Relaxed structures: DyAgSi

Films of DyAgSi with (10-10) faces were cut to different thicknesses. Each has the bulk's composition, and bare surfaces. The in-plane lattice was held at the bulk's, and all atoms relaxed.

DyAgSi (P-62m), spin-polarized, relaxed in PBEsol (our DFT code):
{"group": "P-62m", "cell": {"a": 6.94, "c": 4.18}, "sites": [["Ag", "3g", 0, 0.2472, 0.5], ["Dy", "3f", 0, 0.5778, 0], ["Si", "1a", 0, 0, 0], ["Si", "2d", "1/3", "2/3", 0.5]]}

DyAgSi (P-62m), spin-polarized, relaxed in r2SCAN (VASP):
{"group": "P-62m", "cell": {"a": 7.051, "c": 4.208}, "sites": [["Ag", "3g", 0, 0.2483, 0.5], ["Dy", "3f", 0, 0.5796, 0], ["Si", "1a", 0, 0, 0], ["Si", "2d", "1/3", "2/3", 0.5]]}
